Relaxed structures: Ni3S4

One point defect at a time was put into Ni3S4: Ni-on-S antisite; Ni vacancy (4-fold site). The perfect cell has 28 atoms. Its lattice was held, and the atoms relaxed.

Ni3S4 (I41/amd), relaxed in r2SCAN:
{"group": "I4_1/amd", "origin": 2, "cell": {"a": 6.641, "c": 9.392}, "sites": [["Ni", "4b", 0, 0.25, 0.375], ["Ni", "8c", 0, 0, 0], ["S", "16h", 0, 0.0166, 0.7581]]}

Ni3S4 (I41/amd), relaxed in r2SCAN+rVV10:
{"group": "I4_1/amd", "origin": 2, "cell": {"a": 6.618, "c": 9.359}, "sites": [["Ni", "4b", 0, 0.25, 0.375], ["Ni", "8c", 0, 0, 0], ["S", "16h", 0, 0.0163, 0.758]]}

A neutral Ni-on-S antisite in Ni3S4 (I41/amd), 28-atom cell, relaxed in r2SCAN:
28
Lattice="0 4.696 -4.696 0 4.696 4.696 9.392 0 0" pbc="T T T"
S 1.252 3.441 -3.438
S 1.252 1.258 -1.255
S 3.448 3.439 -1.257
S 5.971 5.966 -1.252
Ni 1.154 3.528 -1.168
Ni 8.179 5.819 -1.178
S 8.276 3.551 -1.145
S 1.038 5.824 -1.09
Ni 4.711 4.689 -0.007
Ni 0.163 0.192 0.192
S 5.833 8.289 1.042
S 3.608 1.082 1.082
Ni 8.179 3.518 1.123
S 1.038 3.606 1.128
S 8.287 5.778 1.082
Ni 5.873 1.179 1.179
Ni 1.177 5.867 1.171
S 3.447 5.934 1.238
Ni 3.534 8.202 1.155
S 8.132 1.303 1.303
S 5.971 3.444 1.27
Ni 2.332 2.321 2.321
Ni 7.022 7.029 2.333
Ni 5.82 3.488 3.488
Ni 8.174 3.487 3.487
Ni 3.534 5.851 3.506
S 3.555 3.577 3.577
S 5.833 5.738 3.593

A neutral Ni-on-S antisite in Ni3S4 (I41/amd), 28-atom cell, relaxed in r2SCAN+rVV10:
28
Lattice="0 4.6797 -4.6797 0 4.6797 4.6797 9.3594 0 0" pbc="T T T"
S 1.246 3.429 -3.427
S 1.246 1.252 -1.251
S 3.437 3.427 -1.253
Ni 1.15 3.516 -1.164
Ni 8.15 5.801 -1.174
S 5.949 5.944 -1.246
S 8.246 3.54 -1.14
S 1.036 5.805 -1.088
Ni 4.695 4.672 -0.008
Ni 0.159 0.189 0.189
S 5.814 8.26 1.04
S 3.594 1.079 1.079
Ni 8.15 3.506 1.121
S 1.036 3.592 1.125
S 8.258 5.76 1.081
Ni 5.851 1.176 1.176
Ni 1.175 5.846 1.166
S 3.437 5.912 1.232
Ni 3.523 8.173 1.151
S 8.103 1.298 1.298
S 5.949 3.434 1.264
Ni 2.324 2.312 2.312
Ni 6.997 7.005 2.325
Ni 5.801 3.476 3.476
Ni 8.148 3.477 3.477
Ni 3.523 5.83 3.493
S 3.543 3.563 3.563
S 5.814 5.72 3.58

A neutral Ni vacancy (4-fold site) in Ni3S4 (I41/amd), 28-atom cell, relaxed in r2SCAN:
{"group": "P-4m2", "cell": {"a": 6.641, "c": 9.392}, "sites": [["Ni", "1d", 0, 0, 0.5], ["Ni", "2g", 0, 0.5, 0.2511], ["Ni", "4j", 0, 0.2509, 0.8712], ["Ni", "4k", 0.247, 0.5, 0.6233], ["S", "4j", 0, 0.233, 0.1159], ["S", "4j", 0, 0.2657, 0.6307], ["S", "4k", 0.2272, 0.5, 0.862], ["S", "4k", 0.2676, 0.5, 0.3825]]}

A neutral Ni vacancy (4-fold site) in Ni3S4 (I41/amd), 28-atom cell, relaxed in r2SCAN+rVV10:
{"group": "P-4m2", "cell": {"a": 6.618, "c": 9.359}, "sites": [["Ni", "1d", 0, 0, 0.5], ["Ni", "2g", 0, 0.5, 0.251], ["Ni", "4j", 0, 0.2513, 0.8717], ["Ni", "4k", 0.2473, 0.5, 0.6238], ["S", "4j", 0, 0.2331, 0.1161], ["S", "4j", 0, 0.2657, 0.6311], ["S", "4k", 0.2295, 0.5, 0.8636], ["S", "4k", 0.2672, 0.5, 0.3826]]}
